Crystal record: KAcSeTe (R3m)

The starting structure is a calculated one from the Alexandria database (agm005198598).

Method
HSE06: hybrid DFT (VASP), gave the structure
r2SCAN: meta-GGA DFT (VASP), relaxed for itself
PET-OMat-S+D3(BJ): machine-learned potential, relaxed for itself
HSE12: hybrid DFT (VASP), at the HSE06 geometry

Computing times, on virtual CPUs of a shared AMD EPYC server
Method | k-points | One run
HSE06 (VASP) | 3×3×3 | 7 min on 1 CPU
r2SCAN (VASP) | 8×8×8 | 2.5 min on 2 CPUs
HSE12 (VASP) | 4×4×4 | 3.3 min on 8 CPUs
PET-OMat-S+D3(BJ) | n/a | under 1 s on 1 CPU
One run is the wall time to compute the 4-atom cell from scratch, at fixed geometry with those k-points, plus any analysis of its bands, orbitals and charges, which differs between methods. Semilocal runs correct the energies, forces and stresses of HSE06 (VASP) for a coarse k-mesh, and a single run's time leaves them out.

Spin-orbit coupling is left out of the properties listed below, though the crystal holds Ac and Te. HSE12 is a refit of the screened hybrid HSE06, with more exact exchange. The HSE06 k-mesh is coarse, which can put its gap about 0.05 eV off.

Structure
{"space_group": "R3m (No. 160, hexagonal axes)", "abc_angstrom": [4.693, 4.693, 23.958], "angles": [90, 90, 120], "sites": [["K", "3a", 0, 0, 0], ["Se", "3a", 0, 0, 0.2414], ["Te", "3a", 0, 0, 0.7617], ["Ac", "3a", 0, 0, 0.5088]]}

K has 3 Se at 3.49 and 3 Te at 3.54 Å; Ac has 3 Se at 3.14 and 3 Te at 3.33 Å.

Stability
At 0 K, PBEsol in the program VASP finds no imaginary vibration at the zone centre.

Properties
Band gap (eV): HSE06 gives 2.77, r2SCAN gives 2.39, HSE12 gives 3.01
Formation energy (eV/atom): HSE06 gives −1.864, r2SCAN gives −1.936, PET-OMat-S+D3(BJ) gives −1.537
Volume per atom (Å³): HSE06 gives 38.08, r2SCAN gives 38.06, PET-OMat-S+D3(BJ) gives 35.67
Bulk modulus (GPa): PET-OMat-S+D3(BJ) gives 30
Harmonic-mean electron mass (m_e): r2SCAN gives 0.534
Harmonic-mean hole mass (m_e): r2SCAN gives 0.62
Shear modulus (GPa): PET-OMat-S+D3(BJ) gives 19

In HSE06 the gap is indirect; the valence edge is mainly Te p.